Relaxed structures: KLuF4

Films of KLuF4 with (11-20) faces were cut to different thicknesses. Each has the bulk's composition, and bare surfaces. Indices refer to the conventional cell of the ordered crystal (R-3m). The in-plane lattice was held at the bulk's, and all atoms relaxed.

The (11-20) surface of KLuF4 (R-3m), 5.8 Å film, relaxed in PBEsol (GPAW):
18
Lattice="7.2544 -0.027 0 -2.0866 6.4483 0 0 0 16.8652" pbc="T T F"
F 4.7 2.215 5.6
F 0.468 4.206 5.6
K 3.627 -0.014 6.304
Lu -1.043 3.224 6.587
F 0.052 1.424 6.846
F 5.116 4.998 6.846
Lu 0 0 8.433
F 2.091 0.44 8.433
F 5.117 2.554 8.433
K 2.584 3.211 8.433
F 0.051 3.867 8.433
F 3.076 5.981 8.433
F 0.052 1.424 10.019
F 5.116 4.998 10.019
Lu -1.043 3.224 10.279
K 3.627 -0.014 10.561
F 4.7 2.215 11.266
F 0.468 4.206 11.266

The (11-20) surface of KLuF4 (R-3m), 7.7 Å film, relaxed in PBEsol (GPAW):
24
Lattice="7.2544 -0.027 0 -2.0866 6.4483 0 0 0 18.7978" pbc="T T F"
F 4.31 2.58 6.243
F 0.858 3.841 6.243
K 3.627 -0.014 6.26
F 6.603 1.107 6.468
F -1.435 5.314 6.468
Lu -1.043 3.224 6.818
Lu 0 0 8.204
F 2.036 0.63 8.196
F 3.131 5.791 8.196
K 2.584 3.211 8.291
F -0.097 2.398 8.593
F 5.265 4.024 8.593
F 6.308 0.8 10.205
F -1.14 5.622 10.205
K 3.627 -0.014 10.507
F 4.175 2.567 10.602
Lu -1.043 3.224 10.594
F 0.993 3.854 10.602
Lu 0 0 11.979
F -0.392 2.09 12.33
F 5.56 4.331 12.33
K 2.584 3.211 12.538
F 1.901 0.617 12.555
F 3.267 5.804 12.555
